Cubic Ba3GeO5 from first principles

The starting structure is a calculated one from the Open Quantum Materials Database.

Method
r2SCAN: meta-GGA DFT (our DFT code), gave the structure
HSE06: hybrid DFT (VASP), at the r2SCAN geometry
PBEsol: plane-wave DFT (our DFT code), relaxed for itself
MACE-MPA-0: machine-learned potential, relaxed for itself

Computing times, on virtual CPUs of a shared AMD EPYC server
Method | k-points | One run
r2SCAN (our DFT code) | 5×5×5 | 30 s on 1 CPU
PBEsol (our DFT code) | 5×5×5 | 20 s on 1 CPU
r2SCAN+D3(BJ) (our DFT code) | 5×5×5 | 75 s on 1 CPU
mBEEF (VASP) | 5×5×5 | not given
DD-RSH-CAM (our DFT code) | 3×3×3 | 56 s on 1 CPU
HSE06 (VASP) | 3×3×3 | not given
MACE-MPA-0 | n/a | under 1 s on 1 CPU
One run is the wall time to compute the 9-atom cell from scratch, at fixed geometry with those k-points, plus any analysis of its bands, orbitals and charges, which differs between methods. One run of DD-RSH-CAM (our DFT code) leaves out the run for its permittivity. Semilocal runs correct the energies, forces and stresses of HSE06 (VASP) for a coarse k-mesh, and a single run's time leaves them out.

The HSE06 k-mesh is coarse, which can put its gap about 0.05 eV off.

Structure
Cubic, P-43m (No. 215), with a = 5.570 Å
O 1b (1/2, 1/2, 1/2), 4e (0.183, 0.183, 0.183)
Ge 1a (0, 0, 0)
Ba 3c (0, 1/2, 1/2)

Ba has 6 O at 2.70 to 2.78 Å; Ge has 4 O at 1.76 Å.

Properties
Property | Method and value
Band gap (eV) | r2SCAN gives 2.91, HSE06 gives 3.86, PBEsol gives 2.40
Formation energy (eV/atom) | r2SCAN gives −2.666, PBEsol gives −2.518, MACE-MPA-0 gives −2.582
Volume per atom (Å³) | r2SCAN gives 19.20, PBEsol gives 18.76, MACE-MPA-0 gives 20.02
Mean static permittivity | r2SCAN gives 15.9, PBEsol gives 17.5
Bulk modulus (GPa) | PBEsol gives 78, MACE-MPA-0 gives 68
Harmonic-mean electron mass (m_e) | r2SCAN gives 0.414, HSE06 gives 0.403, PBEsol gives 0.402
Mean electronic permittivity | r2SCAN gives 3.43, PBEsol gives 3.75
Shear modulus (GPa) | PBEsol gives 24, MACE-MPA-0 gives 25
Debye temperature from elasticity (K) | PBEsol gives 264, MACE-MPA-0 gives 268

In r2SCAN the gap is direct; the valence edge is mainly O p. The hybrid DD-RSH-CAM in our DFT code disagrees on the band gap, giving 5.38 eV.

Stability
At 0 K, r2SCAN finds no imaginary vibration at the zone centre, though MACE-MPA-0 finds a vibration that is very soft or unstable.